Relaxed structures: MnPdTe

In MnPdTe, every Pd atom was replaced by Ni or Pt. Each began in the structure of MnPdTe, and the atoms and the lattice relaxed within its symmetry.

MnPdTe (R3m), spin-polarized, relaxed in PBEsol (VASP):
{"group": "R3m", "cell": {"a": 4.389, "c": 10.812}, "sites": [["Mn", "3a", 0, 0, 0.9992], ["Pd", "3a", 0, 0, 0.7493], ["Te", "3a", 0, 0, 0.5015]]}

MnNiTe (R3m), held on the lattice of MnPdTe, spin-polarized, relaxed in PBEsol (VASP):
{"group": "R3m", "cell": {"a": 4.389, "c": 10.812}, "sites": [["Mn", "3a", 0, 0, 0], ["Ni", "3a", 0, 0, 0.7487], ["Te", "3a", 0, 0, 0.5013]]}
